Orthorhombic CaMg2Se2S from first principles

This crystal was derived from CaMg2S3 (Immm) by replacing 66.7% of the S by Se in an ordered pattern.

Our DFT code relaxed the cell in r2SCAN, with our DFT code's soft PAW datasets, plane waves to 500 eV, Gaussian smearing of 0.02 eV. That geometry also served for the hybrid HSE06 (our DFT code). A copy was also relaxed with PBEsol (our DFT code).

Computing times, on virtual CPUs of a shared AMD EPYC server
Method | k-points | One run
r2SCAN (our DFT code) | 8×8×8 | 89 s on 1 CPU
PBEsol (our DFT code) | 8×8×8 | 64 s on 1 CPU
HSE06 (our DFT code) | 4×4×4 | 85 s on 1 CPU
One run is the wall time to compute the 6-atom cell from scratch, at fixed geometry with those k-points, plus any analysis of its bands, orbitals and charges, which differs between methods.

The formation energy's elemental references include the S8 molecule.

data_CaMg2Se2S
_symmetry_space_group_name_H-M 'Imm2'
_symmetry_Int_Tables_number 44
_cell_length_a 3.89
_cell_length_b 5.647
_cell_length_c 11.739
_cell_angle_alpha 90
_cell_angle_beta 90
_cell_angle_gamma 90
loop_
_atom_site_label
_atom_site_fract_x
_atom_site_fract_y
_atom_site_fract_z
Mg1 0 0 0.6749
Mg2 0 0 0.3332
Se1 0 0.5 0.0005
S1 0 0.5 0.3211
Se2 0.5 0 0.1777
Ca1 0 0 0.9927

Property | r2SCAN | HSE06 | PBEsol
Band gap (eV) | 3.18 | 3.44 | 2.48
Formation energy (eV/atom) | −1.776 | n/a | −1.561
Volume per atom (Å³) | 21.49 | n/a | 21.05
Mean static permittivity | n/a | n/a | 29.6
Bulk modulus (GPa) | n/a | n/a | 62

In r2SCAN the gap is indirect; the valence edge is mainly Se p and S p; the conduction edge is mainly Mg s. The cohesive energies that follow leave out zero-point motion and spin-orbit coupling. Auxiliary-field quantum Monte Carlo (AFQMC, in our DFT code with VASP) gives a cohesive energy of 4.00 ± 0.05 eV/atom at the r2SCAN geometry, while PBEsol gives 4.04, r2SCAN gives 4.03, Hartree-Fock gives 2.76 and the RPA on Hartree-Fock's orbitals gives 3.76.

At 0 K, r2SCAN finds it unstable, with imaginary vibration at the zone centre (down to 30i cm⁻¹), though PBEsol finds no imaginary vibration at the zone centre. Its r2SCAN energy of mixing from CaMg2S3 and CaMg2Se3 in the Immm structure is +9 meV/atom.